Crystal record: Pt3Cd3Zn2 (Pmm2)

Pt3Cd3Zn2 was derived from Pt3Cd3Sn2 (Pmm2; itself made from Ag3Sn by substitution) by replacing Sn by Ge, then replacing Ge by Zn.

How was it computed?
Structure relaxed by PBEsol in the program VASP. Relaxed separately: the machine-learned potential PET-OMAD-S.

Computing times, on virtual CPUs of a shared server
Method | k-points | One run
PBEsol (VASP) | 9×5×7 | 4 min on 1 CPU
PET-OMAD-S | n/a | under 1 s on 1 CPU
One run is the wall time to compute the 8-atom cell from scratch, at fixed geometry with those k-points, plus any analysis of its bands, orbitals and charges, which differs between methods.

The cell's proportions changed by 34% as it relaxed. The density of states is a broadened average over interpolated bands, and can be 20% or more from the value at the Fermi level itself.

Where are the atoms?
{"space_group": "Pmm2 (No. 25)", "abc_angstrom": [4.489, 5.701, 5.049], "angles": [90, 90, 90], "sites": [["Cd", "1b", 0, 0.5, 0.3372], ["Cd", "2g", 0, 0.2462, 0.8357], ["Zn", "1a", 0, 0, 0.3332], ["Zn", "1d", 0.5, 0.5, 0.6699], ["Pt", "1c", 0.5, 0, 0.6504], ["Pt", "2h", 0.5, 0.2434, 0.169]]}

What does the calculation predict?
Property | PBEsol | PET-OMAD-S
Formation energy (eV/atom) | −0.199 | −0.229
Volume per atom (Å³) | 16.15 | 16.06
Bulk modulus (GPa) | n/a | 150
Density of states at E_F (states/eV per atom) | 0.40 | n/a

It has no band gap in PBEsol.

What is known of its stability?
At 0 K, PET-OMAD-S finds no imaginary vibration in a supercell of 64 atoms.